Relaxed structures from a DFT study of Cr on Al's site in MgAl2O4 (Fd-3m)

They can include metastable forms and reference structures, such as a clean host or a free molecule. Learned potentials proposed many of the starting structures, and made any amorphous part.

A periodic cell (Al23CrMg12O48, charge +3), relaxed in r2SCAN:
84
Lattice="-8.0847 -4.0424 4.0424 -4.0424 4.0424 8.0847 -4.0424 8.0847 -4.0424" pbc="T T T"
Al -4.056 6.113 -1.973
O -5.924 6.159 -1.925
O -10.007 3.934 -0.089
O -4.14 6.158 -0.109
O -5.938 7.961 -0.12
Al -2.022 2.021 0.016
Al -8.081 4.042 -0.002
Al -6.062 6.063 -0.001
O -3.922 1.913 0.109
O -6.185 4.165 0.12
O -7.984 5.969 0.11
Mg -7.044 0.998 1.01
Mg -11.111 5.099 1.014
Mg -7.033 9.133 0.952
O -3.918 0.107 1.904
O -10.267 1.853 1.857
O -2.129 1.914 1.914
O -7.993 4.15 1.924
O -6.198 5.968 1.924
Al -2.023 0.019 2.008
Al -4.041 2.021 2.021
Al -6.058 4.023 2.034
Al -8.066 6.011 1.973
O -8.2 -0.097 2.116
Al -10.056 -0.024 2.07
O -5.953 2.128 2.128
O -12.215 3.934 2.118
O -4.163 3.935 2.138
O -9.939 6.234 2.186
O -8.146 8.02 2.204
Mg -5.051 -0.999 3.003
Mg -9.097 2.985 3.028
Mg -4.994 7.039 2.994
O -8.198 -1.892 3.927
O -10.009 -0.097 3.926
O -4.16 2.129 3.933
O -5.959 3.926 3.935
Al -8.084 0 4.042
Al -6.059 2.021 4.025
Al -12.127 4.042 4.044
Al -4.042 4.042 4.043
O -8.152 6.247 3.971
O -9.92 8.02 3.979
Cr -8.083 8.087 4.04
O -10.2 4.151 4.131
O -12.015 5.969 4.141
Al -10.153 6.012 4.059
O -6.243 8.154 4.107
O -8.012 9.926 4.115
O -6.156 0.096 4.158
O -7.967 1.891 4.158
Mg -11.115 0.998 5.081
Mg -7.037 5.012 5.088
Mg -11.172 9.133 5.091
O -12.004 4.165 5.94
O -10.2 5.969 5.926
O -8.016 8.152 5.882
Al -6.112 0.025 6.013
O -7.967 0.096 5.968
O -6.16 1.885 5.965
O -3.933 4.159 5.961
Al -8.099 2.021 6.066
Al -10.091 4.023 6.067
Al -12.125 6.064 6.063
O -9.997 2.128 6.172
O -8.19 3.926 6.166
O -14.049 6.159 6.2
O -5.962 6.199 6.162
O -12.246 7.962 6.186
Mg -5.086 3.073 7.039
Mg -9.122 -0.998 7.074
Mg -9.13 7.039 7.13
O -8.193 2.13 7.965
O -9.988 3.935 7.961
O -12.233 6.158 7.985
Al -10.104 2.021 8.084
Al -8.082 4.043 8.084
Al -14.096 6.113 8.069
O -10.221 0.106 8.207
O -12.016 1.912 8.204
O -6.165 4.159 8.192
O -10.211 1.913 9.997
Al -10.117 0.018 10.102
Al -12.109 2.021 10.103

A periodic cell (Al23CrMg12O48, charge +3, atomic moments summing to 1.8 μB), relaxed in r2SCAN:
84
Lattice="-8.0847 -4.0424 4.0424 -4.0424 4.0424 8.0847 -4.0424 8.0847 -4.0424" pbc="T T T"
Al -4.053 6.089 -1.977
Al -6.052 8.091 -2.017
O -5.934 6.171 -1.921
O -10.003 3.931 -0.093
O -4.144 6.164 -0.104
O -5.943 7.968 -0.113
Al -2.017 2.02 0.009
Al -8.079 4.043 -0.003
Al -6.062 6.064 0
O -3.927 1.909 0.103
O -6.18 4.16 0.113
O -7.979 5.963 0.103
Mg -7.058 1.002 1.007
Mg -11.102 5.08 1.025
Mg -7.043 9.115 0.981
O -3.918 0.119 1.904
O -10.249 1.868 1.874
O -2.125 1.913 1.917
O -7.99 4.158 1.92
O -6.189 5.956 1.921
Al -10.086 -0.022 2.048
Al -4.04 2.021 2.021
Al -6.071 4.036 2.017
Al -8.07 6.038 1.977
O -8.204 -0.112 2.122
O -5.956 2.129 2.125
O -12.218 3.927 2.122
O -4.162 3.923 2.138
O -9.959 6.217 2.168
O -8.179 7.992 2.159
Mg -5.047 -1.003 3.017
Mg -9.105 3.005 3.017
Mg -5.02 7.052 2.996
O -8.186 -1.898 3.938
O -10.001 -0.113 3.928
O -4.154 2.133 3.939
O -5.958 3.923 3.93
Al -8.083 0 4.042
Al -6.063 2.023 4.033
Al -12.129 4.041 4.045
Al -4.043 4.043 4.044
O -8.167 6.235 3.956
O -9.947 8.002 3.956
Cr -8.083 8.085 4.042
O -7.979 1.898 4.146
O -10.204 4.154 4.135
O -12.019 5.965 4.145
Al -10.148 6.028 4.051
O -6.218 8.168 4.128
O -7.998 9.935 4.128
O -6.165 0.113 4.156
Mg -11.119 1.003 5.068
Mg -7.054 5.03 5.072
Mg -11.145 9.118 5.088
O -12.009 4.162 5.945
O -10.202 5.96 5.931
O -7.987 8.178 5.925
Al -6.079 0.022 6.036
O -7.962 0.112 5.963
O -6.166 1.905 5.96
O -3.928 4.163 5.959
Al -8.09 2.022 6.063
Al -10.106 4.035 6.054
Al -12.125 6.064 6.063
Al -14.144 8.092 6.073
O -9.998 2.128 6.17
O -8.194 3.921 6.168
O -14.048 6.167 6.196
O -5.957 6.179 6.166
O -12.241 7.966 6.181
Mg -9.107 -1.002 7.077
Mg -5.069 3.055 7.054
Mg -9.122 7.055 7.103
O -8.185 2.132 7.973
O -9.987 3.925 7.962
O -12.231 6.162 7.981
Al -10.104 2.021 8.085
Al -8.08 4.042 8.082
Al -14.102 6.098 8.076
O -10.221 0.118 8.207
O -12.022 1.91 8.196
O -6.165 4.162 8.196
O -10.209 1.914 9.999
Al -12.117 2.021 10.106

A periodic cell (Al23CrMg12O48, charge +1, atomic moments summing to 1.8 μB), relaxed in r2SCAN:
84
Lattice="-8.0847 -4.0424 4.0424 -4.0424 4.0424 8.0847 -4.0424 8.0847 -4.0424" pbc="T T T"
Al -4.027 6.093 -1.993
O -5.926 6.166 -1.918
O -9.987 3.933 -0.101
O -4.138 6.168 -0.105
O -5.941 7.97 -0.114
Al -2.012 2.023 0.004
Al -8.071 4.043 -0.003
Al -6.053 6.064 0
O -3.921 1.913 0.11
O -6.165 4.159 0.114
O -7.969 5.961 0.105
Mg -7.051 1.008 1.012
Mg -11.105 5.066 1.009
Mg -7.041 9.115 0.989
O -3.917 0.108 1.909
O -10.218 1.9 1.902
O -2.122 1.911 1.911
O -7.972 4.151 1.916
O -6.18 5.962 1.918
Al -10.061 -0.001 2.042
Al -2.012 0.005 2.016
Al -4.032 2.022 2.022
Al -6.052 4.038 2.027
Al -8.08 6.035 1.992
O -8.177 -0.104 2.131
O -5.943 2.132 2.132
O -12.218 3.935 2.127
O -4.146 3.936 2.134
O -9.973 6.186 2.141
O -8.177 7.99 2.139
Mg -5.046 -1.005 3.02
Mg -9.085 3.019 3.033
Mg -5.02 7.059 3.018
O -8.186 -1.905 3.932
O -9.99 -0.103 3.93
O -4.143 2.131 3.934
O -5.946 3.931 3.935
O -8.182 6.179 3.945
O -10.009 7.973 3.931
Al -8.074 0.001 4.043
Al -6.052 2.02 4.039
Al -12.12 4.043 4.046
Al -4.031 4.043 4.044
Al -10.129 6.044 4.042
Cr -8.073 8.085 4.043
O -10.204 4.153 4.144
O -12.018 5.955 4.149
O -7.967 9.992 4.141
O -6.158 0.104 4.155
O -7.962 1.907 4.154
O -6.138 8.197 4.153
Mg -11.103 1.006 5.065
Mg -7.044 5.037 5.071
Mg -11.129 9.111 5.067
O -10.203 5.956 5.942
O -7.972 8.18 5.947
Al -6.087 0.002 6.044
O -7.972 0.106 5.955
O -6.16 1.9 5.957
O -12.005 4.155 5.951
O -3.924 4.154 5.958
Al -8.08 2.022 6.064
Al -10.092 4.039 6.064
Al -12.117 6.064 6.064
Al -14.141 8.089 6.064
O -9.987 2.133 6.174
O -8.183 3.932 6.17
O -14.031 6.171 6.186
O -5.946 6.186 6.171
O -12.228 7.973 6.177
Mg -9.098 -1.006 7.072
Mg -5.063 3.049 7.057
Mg -9.108 7.055 7.096
O -8.185 2.132 7.972
O -9.984 3.935 7.971
O -12.216 6.173 7.979
Al -10.096 2.022 8.085
Al -8.075 4.043 8.084
Al -14.105 6.084 8.086
O -10.207 0.109 8.2
O -12.006 1.911 8.198
O -6.161 4.155 8.193
O -10.205 1.91 9.996
Al -12.111 2.022 10.107

A periodic cell (Al23CrMg12O48, charge -1, atomic moments summing to 3.5 μB), relaxed in r2SCAN:
84
Lattice="-8.0847 -4.0424 4.0424 -4.0424 4.0424 8.0847 -4.0424 8.0847 -4.0424" pbc="T T T"
Al -4.009 6.123 -2.005
Al -6.066 8.091 -2.009
O -5.948 6.189 -1.918
O -9.928 3.986 -0.139
O -4.171 6.194 -0.08
O -5.984 7.974 -0.091
Al -2.027 2.029 -0.006
Al -8.049 4.042 -0.035
Al -6.061 6.064 -0.001
O -3.937 1.915 0.107
O -6.14 4.154 0.091
O -7.951 5.932 0.081
Mg -7.083 1.02 1.008
Mg -11.154 4.983 0.97
Mg -7.088 9.09 1.038
O -7.943 4.099 1.845
O -3.937 0.111 1.913
O -2.139 1.918 1.912
O -6.176 5.938 1.917
Al -10.09 0.055 2.034
O -10.159 1.967 1.967
Al -4.04 2.021 2.021
Al -6.055 4.036 2.009
Al -8.115 6.005 2.005
O -8.238 7.891 2.013
Al -10.118 8.031 2.007
O -8.176 -0.108 2.147
O -5.941 2.124 2.131
O -4.143 3.932 2.129
O -10.049 6.118 2.075
O -12.264 3.986 2.196
Mg -5.047 -1.02 3.043
Mg -5.079 7.08 3.046
Mg -9.054 3.103 3.071
O -8.285 5.841 3.84
O -8.205 -1.923 3.92
O -9.979 -0.108 3.948
O -4.144 2.129 3.935
O -5.938 3.92 3.934
O -10.114 7.89 3.886
Al -8.082 0.001 4.042
Al -6.055 2.013 4.048
Al -4.036 4.043 4.038
Al -10.12 6.005 4.01
Cr -8.083 8.085 4.042
O -6.185 0.108 4.136
Al -12.16 4.042 4.076
O -7.961 1.925 4.163
O -10.28 4.099 4.181
O -12.045 5.932 4.174
O -6.052 8.279 4.197
O -7.88 10.328 4.246
Mg -11.116 1.02 5.041
Mg -11.087 9.09 5.037
Mg -7.072 5.034 5.053
O -7.99 0.108 5.938
O -3.932 4.164 5.941
O -10.208 5.938 5.949
O -6.16 1.892 5.966
O -12.034 4.154 5.985
Al -8.077 2.013 6.07
Al -10.116 4.036 6.069
Al -12.125 6.064 6.064
O -12.216 7.974 6.141
O -7.928 8.279 6.072
O -9.994 2.124 6.184
O -8.191 3.92 6.186
O -14.042 6.189 6.178
O -5.962 6.193 6.161
Mg -9.079 7.08 7.046
Mg -9.082 -1.021 7.077
Mg -5.051 3.051 7.075
O -8.191 2.128 7.981
O -9.996 3.931 7.981
O -12.205 6.194 7.954
Al -10.104 2.021 8.085
Al -8.087 4.043 8.088
Al -14.13 6.122 8.117
O -10.211 0.11 8.187
O -12.018 1.915 8.187
O -6.185 4.165 8.193
O -10.213 1.919 9.986
Al -10.092 0.007 10.1
Al -12.13 2.029 10.098

A periodic cell (Al23CrMg12O48, charge -3), relaxed in r2SCAN:
84
Lattice="-8.0847 -4.0424 4.0424 -4.0424 4.0424 8.0847 -4.0424 8.0847 -4.0424" pbc="T T T"
Al -3.961 6.115 -1.998
Al -6.073 8.076 -2.01
O -5.945 6.186 -1.932
O -3.741 4.348 -1.813
O -9.946 3.972 -0.162
Al -8.021 4.034 -0.083
O -4.19 6.227 -0.071
O -6.016 7.974 -0.111
Al -1.982 2.03 0.022
O -6.105 4.116 0.004
O -7.95 5.913 0.026
Al -6.051 6.031 -0.044
O -3.915 1.924 0.102
Mg -7.12 1.033 0.992
Mg -11.13 4.958 0.989
Mg -7.106 9.067 1.079
O -7.91 4.078 1.77
O -6.154 5.893 1.824
O -3.941 0.12 1.904
O -2.131 1.913 1.922
Al -4.037 2.03 2.01
O -10.121 2.109 1.999
Al -6.045 4.03 1.956
Al -8.099 6.019 1.968
O -10.099 6.135 2.029
O -8.262 7.854 1.973
Al -10.085 8.037 2.034
Al -10.047 0.05 2.07
O -5.934 2.128 2.122
O -4.131 3.933 2.119
O -8.105 -0.106 2.212
O -12.28 3.969 2.17
Mg -5.052 -0.999 3.049
Mg -9.007 3.23 3.111
Mg -5.268 7.061 3.123
O -8.422 5.666 3.698
O -4.14 2.145 3.938
O -5.949 3.956 3.925
O -10.129 7.858 3.863
O -8.144 -1.922 3.976
O -9.91 -0.105 4.012
Al -4.054 4.067 4.039
Al -10.154 6.018 4.008
Al -8.045 0.014 4.075
O -6.168 0.148 4.145
Al -6.054 2.053 4.057
Al -12.2 4.032 4.095
O -7.95 1.96 4.169
O -10.349 4.079 4.205
O -12.092 5.914 4.167
Cr -7.914 7.775 4.18
O -7.881 10.108 4.232
Mg -11.127 1.034 5.002
Mg -7.098 5.292 5.013
Mg -11.043 9.07 5.009
O -7.975 0.149 5.953
O -6.148 1.921 5.971
O -12.112 4.12 6.011
O -3.909 4.151 5.956
O -10.288 5.898 5.957
Al -14.127 8.079 6.045
Al -8.062 2.054 6.063
Al -10.161 4.033 6.071
Al -12.158 6.035 6.065
O -12.228 7.978 6.1
O -9.996 2.13 6.183
O -8.192 3.959 6.168
O -14.048 6.189 6.172
O -5.853 6.157 6.267
Mg -8.995 7.059 6.858
Mg -9.072 -1 7.066
Mg -5.007 3.004 7.109
O -12.183 6.232 7.926
O -8.181 2.147 7.977
O -9.999 3.937 7.985
Al -10.108 2.033 8.08
Al -8.078 4.068 8.063
O -10.215 0.122 8.176
O -12.016 1.924 8.203
O -6.161 4.149 8.208
Al -14.112 6.119 8.155
O -13.914 4.357 8.383
O -10.196 1.916 9.986
Al -12.097 2.031 10.136

A periodic cell (Al23CrMg12O48, charge -3, atomic moments summing to 3.6 μB), relaxed in r2SCAN:
84
Lattice="-8.0847 -4.0424 4.0424 -4.0424 4.0424 8.0847 -4.0424 8.0847 -4.0424" pbc="T T T"
Al -3.985 6.123 -1.99
Al -6.071 8.088 -1.998
O -5.944 6.191 -1.907
O -9.899 3.992 -0.15
Al -8.025 4.052 -0.059
O -4.179 6.204 -0.06
O -6.007 7.968 -0.078
Al -2.018 2.027 -0.005
Al -6.062 6.063 0
O -3.934 1.916 0.108
O -6.116 4.158 0.077
O -7.944 5.924 0.059
Mg -7.113 1.017 1.001
Mg -11.172 4.922 0.955
Mg -7.108 9.083 1.081
O -7.927 4.097 1.818
O -3.942 0.112 1.914
O -2.137 1.919 1.917
O -6.179 5.936 1.908
O -8.303 7.855 1.943
Al -10.058 0.074 2.041
O -10.13 2.013 2.009
Al -4.04 2.021 2.021
Al -6.052 4.039 1.997
Al -8.137 6.004 1.99
O -10.078 6.072 2.033
Al -10.149 8.011 2.001
O -5.943 2.124 2.125
O -4.139 3.931 2.128
O -8.134 -0.121 2.189
O -12.281 3.988 2.224
Mg -5.054 -1.018 3.051
Mg -9.035 3.163 3.088
Mg -5.103 7.076 3.071
O -8.336 5.783 3.804
O -10.342 7.823 3.807
O -8.199 -1.942 3.934
O -4.147 2.126 3.934
O -5.939 3.927 3.926
O -9.965 -0.112 3.956
Al -8.083 0 4.042
Al -6.063 2.016 4.046
Al -4.035 4.038 4.042
Al -10.157 6.006 3.986
Cr -8.083 8.084 4.043
O -6.201 0.113 4.129
Al -12.183 4.033 4.101
O -7.965 1.941 4.151
O -10.309 4.093 4.192
O -12.09 5.889 4.188
O -7.83 10.386 4.279
Mg -11.112 1.019 5.033
Mg -7.079 5.076 5.039
Mg -11.061 9.093 5.014
O -8.031 0.121 5.894
O -3.922 4.152 5.946
O -10.222 5.937 5.941
O -6.181 1.897 5.952
O -12.039 4.142 6.005
Al -8.082 2.021 6.059
Al -10.128 4.043 6.07
Al -12.125 6.063 6.063
O -12.211 7.985 6.122
Al -14.122 8.084 6.057
O -7.862 8.315 6.142
O -9.998 2.131 6.181
O -8.2 3.933 6.181
O -14.028 6.19 6.186
O -5.942 6.188 6.174
Mg -9.057 7.087 7.004
Mg -9.052 -1.016 7.084
Mg -5.044 3.009 7.087
O -12.16 6.239 7.939
O -8.199 2.139 7.976
O -9.999 3.936 7.985
Al -10.103 2.022 8.084
Al -8.088 4.046 8.084
Al -14.093 6.121 8.14
O -10.208 0.107 8.185
O -12.008 1.903 8.193
O -6.184 4.158 8.201
O -13.909 4.304 8.32
O -10.21 1.911 9.987
Al -12.126 2.021 10.111

A periodic cell (Al23CrMg12O48, charge -2, atomic moments summing to 4.1 μB), relaxed in r2SCAN:
84
Lattice="-8.0847 -4.0424 4.0424 -4.0424 4.0424 8.0847 -4.0424 8.0847 -4.0424" pbc="T T T"
Al -3.993 6.109 -1.983
Al -6.066 8.084 -2.004
O -5.945 6.186 -1.913
O -9.913 3.982 -0.149
O -5.993 7.974 -0.092
Al -2.021 2.024 -0.002
Al -8.035 4.04 -0.049
O -7.944 5.906 0.047
Al -6.062 6.063 0
O -4.18 6.223 -0.049
O -3.936 1.904 0.113
O -6.129 4.151 0.091
Mg -7.101 1.017 1.01
Mg -11.163 4.94 0.961
Mg -7.1 9.086 1.045
O -7.937 4.1 1.829
O -8.3 7.85 1.836
O -3.94 0.108 1.914
O -2.137 1.915 1.917
O -6.177 5.942 1.913
O -10.132 1.999 1.99
Al -4.04 2.021 2.021
Al -6.057 4.044 2.003
Al -8.129 6.018 1.981
Al -10.123 8.021 1.988
Al -10.084 0.064 2.054
O -5.943 2.128 2.124
O -4.141 3.935 2.127
O -10.075 6.086 2.052
O -8.161 -0.117 2.167
O -12.271 3.984 2.214
Mg -5.048 -1.015 3.062
Mg -9.044 3.144 3.082
Mg -5.099 7.088 3.062
O -8.311 5.814 3.808
O -10.23 7.859 3.825
O -8.2 -1.943 3.925
O -4.144 2.138 3.929
O -5.941 3.931 3.931
O -9.949 -0.12 3.976
Al -8.083 -0.001 4.041
Al -6.059 2.019 4.043
Al -4.037 4.044 4.037
Al -10.133 6.016 3.995
Cr -8.083 8.084 4.042
O -6.217 0.12 4.109
Al -12.172 4.046 4.092
O -7.964 1.942 4.161
O -10.294 4.102 4.191
O -12.067 5.917 4.179
O -5.935 8.31 4.26
O -7.855 10.356 4.276
Mg -11.119 1.016 5.022
Mg -7.086 5.063 5.042
Mg -11.066 9.081 5.024
O -8.004 0.118 5.915
O -3.928 4.157 5.941
O -10.212 5.942 5.948
O -6.172 1.904 5.953
O -12.036 4.154 6.002
Al -8.081 2.018 6.066
Al -10.121 4.043 6.069
Al -12.125 6.063 6.063
O -12.214 7.972 6.125
Al -14.129 8.084 6.058
O -10.001 2.127 6.182
O -8.195 3.928 6.186
O -14.038 6.185 6.178
O -5.952 6.181 6.173
O -7.865 8.319 6.248
Mg -9.064 7.083 7.039
Mg -9.065 -1.016 7.074
Mg -5.037 3.022 7.084
O -12.184 6.212 7.946
O -8.192 2.13 7.981
O -10 3.934 7.985
Al -10.103 2.022 8.084
Al -8.086 4.04 8.089
Al -14.118 6.11 8.132
O -10.209 0.11 8.184
O -12.015 1.912 8.189
O -6.182 4.154 8.195
O -10.208 1.916 9.986
Al -12.128 2.026 10.105

A periodic cell (Al23CrMg12O48, atomic moments summing to 2.7 μB), relaxed in r2SCAN:
84
Lattice="-8.0847 -4.0424 4.0424 -4.0424 4.0424 8.0847 -4.0424 8.0847 -4.0424" pbc="T T T"
Al -4.019 6.081 -2.003
Al -6.054 8.085 -2.02
O -5.936 6.173 -1.912
O -9.974 3.942 -0.113
O -4.144 6.181 -0.096
O -5.95 7.973 -0.109
Al -2.011 2.024 0
Al -8.065 4.043 -0.009
Al -6.053 6.064 0
O -3.921 1.911 0.111
O -6.156 4.154 0.109
O -7.963 5.947 0.097
Mg -7.062 1.012 1.012
Mg -11.116 5.04 1.002
Mg -7.06 9.103 1.006
O -3.923 0.109 1.912
O -10.191 1.928 1.926
O -2.123 1.911 1.911
O -7.961 4.144 1.9
O -6.171 5.955 1.913
Al -10.079 0.015 2.038
Al -4.032 2.022 2.021
Al -6.052 4.043 2.02
Al -8.088 6.047 2.003
O -8.175 -0.107 2.138
O -5.941 2.133 2.132
O -12.23 3.941 2.143
O -4.141 3.934 2.131
O -10.001 6.158 2.117
O -8.208 7.951 2.063
Mg -5.044 -1.01 3.03
Mg -9.076 3.045 3.042
Mg -5.038 7.068 3.028
O -8.186 -1.914 3.931
O -9.979 -0.107 3.941
O -4.142 2.133 3.932
O -5.942 3.931 3.933
O -8.209 6.105 3.909
O -10.054 7.95 3.909
Al -8.074 0.001 4.042
Al -6.053 2.02 4.043
Al -4.03 4.043 4.042
Al -10.115 6.045 4.029
Cr -8.074 8.086 4.043
O -6.17 0.108 4.144
Al -12.127 4.043 4.053
O -7.962 1.916 4.155
O -10.217 4.143 4.156
O -12.021 5.946 4.155
O -6.094 8.22 4.176
O -7.94 10.066 4.176
Mg -11.105 1.012 5.055
Mg -7.059 5.046 5.058
Mg -11.111 9.102 5.057
O -7.973 0.108 5.947
O -10.204 5.955 5.947
Al -6.069 -0.013 6.048
O -6.16 1.905 5.956
O -12.008 4.155 5.961
O -3.922 4.155 5.953
O -7.941 8.219 6.023
Al -8.074 2.019 6.064
Al -10.097 4.043 6.065
Al -12.117 6.064 6.064
Al -14.136 8.085 6.063
O -9.985 2.132 6.175
O -8.184 3.931 6.175
O -14.029 6.173 6.181
O -5.946 6.181 6.171
O -12.225 7.973 6.167
Mg -9.087 -1.011 7.072
Mg -5.048 3.04 7.069
Mg -9.089 7.068 7.079
O -8.185 2.133 7.975
O -9.986 3.934 7.976
O -12.213 6.182 7.972
Al -10.095 2.022 8.085
Al -8.075 4.043 8.086
Al -14.119 6.082 8.098
O -10.205 0.109 8.194
O -12.006 1.911 8.196
O -6.164 4.155 8.195
O -10.206 1.911 9.994
Al -12.117 2.024 10.106

A periodic cell (Al23CrMg12O48, charge +2, atomic moments summing to 0.9 μB), relaxed in r2SCAN:
84
Lattice="-8.0847 -4.0424 4.0424 -4.0424 4.0424 8.0847 -4.0424 8.0847 -4.0424" pbc="T T T"
Al -4.056 6.107 -1.994
O -5.936 6.166 -1.916
O -10.001 3.939 -0.096
O -4.143 6.162 -0.115
O -5.943 7.969 -0.113
Al -2.021 2.021 0.01
Al -8.08 4.042 -0.003
Al -6.062 6.064 0
O -3.924 1.913 0.108
O -6.18 4.158 0.113
O -7.98 5.966 0.115
Mg -7.052 1.005 1.009
Mg -11.112 5.087 1.013
Mg -7.044 9.125 0.974
O -3.922 0.108 1.906
O -10.249 1.871 1.875
O -2.129 1.913 1.912
O -7.987 4.146 1.918
O -6.187 5.961 1.916
Al -2.023 0.012 2.015
Al -4.04 2.021 2.021
Al -6.057 4.031 2.027
Al -8.067 6.02 1.993
O -8.197 -0.098 2.119
Al -10.064 -0.013 2.062
O -5.952 2.13 2.13
O -12.221 3.938 2.124
O -4.158 3.934 2.135
O -9.959 6.215 2.167
O -8.163 8 2.184
Mg -5.049 -1.005 3.011
Mg -9.096 2.998 3.029
Mg -5.015 7.045 3.004
O -8.196 -1.897 3.928
O -10.005 -0.099 3.928
O -4.157 2.129 3.934
O -5.957 3.928 3.934
O -8.183 6.199 3.942
Al -8.083 0 4.042
Al -6.059 2.022 4.032
Al -12.127 4.042 4.044
Al -4.041 4.042 4.043
O -9.939 8.001 3.962
Cr -8.083 8.085 4.041
O -10.206 4.146 4.138
O -12.01 5.966 4.145
Al -10.131 6.019 4.058
O -6.226 8.17 4.122
O -7.983 9.97 4.143
O -6.16 0.098 4.156
O -7.969 1.897 4.156
Mg -11.116 1.005 5.073
Mg -7.051 5.027 5.074
Mg -11.151 9.125 5.081
O -12.012 4.159 5.945
O -10.209 5.961 5.938
O -8.001 8.17 5.901
Al -6.102 0.013 6.021
O -7.968 0.098 5.965
O -6.161 1.889 5.964
O -3.932 4.157 5.959
Al -8.093 2.022 6.066
Al -10.098 4.031 6.068
Al -12.125 6.064 6.063
O -9.995 2.13 6.173
O -8.191 3.928 6.168
O -14.041 6.166 6.189
O -5.962 6.196 6.163
O -12.238 7.969 6.182
Mg -9.114 -1.005 7.076
Mg -5.072 3.058 7.053
Mg -9.12 7.045 7.11
O -8.191 2.129 7.968
O -9.989 3.934 7.967
O -12.24 6.161 7.982
Al -10.104 2.021 8.085
Al -8.082 4.042 8.084
Al -14.118 6.107 8.069
O -10.218 0.108 8.202
O -12.017 1.913 8.201
O -6.166 4.156 8.193
O -10.213 1.913 9.996
Al -10.11 0.012 10.102
Al -12.115 2.021 10.103
